Relaxed structures: W2MoGe2Si4

In W2MoGe2Si4, every Mo atom was replaced by V or Nb. Each began in the structure of W2MoGe2Si4, and the atoms and the lattice relaxed within its symmetry.

W2VGe2Si4 (C2/m), relaxed in PBEsol (GPAW):
{"group": "C2/m", "cell": {"a": 12.074, "b": 4.541, "c": 4.576, "beta": 101.22}, "sites": [["Ge", "4i", 0.0579, 0, 0.7846], ["Si", "4i", 0.1088, 0.5, 0.5455], ["Si", "4i", 0.2148, 0.5, 0.1028], ["V", "2b", 0, 0.5, 0], ["W", "4i", 0.1706, 0, 0.3365]]}

W2NbGe2Si4 (C2/m), relaxed in PBEsol (GPAW):
{"group": "C2/m", "cell": {"a": 12.254, "b": 4.597, "c": 4.635, "beta": 101.3}, "sites": [["Ge", "4i", 0.0584, 0, 0.7792], ["Nb", "2b", 0, 0.5, 0], ["Si", "4i", 0.1129, 0.5, 0.5495], ["Si", "4i", 0.2195, 0.5, 0.1099], ["W", "4i", 0.1707, 0, 0.3339]]}
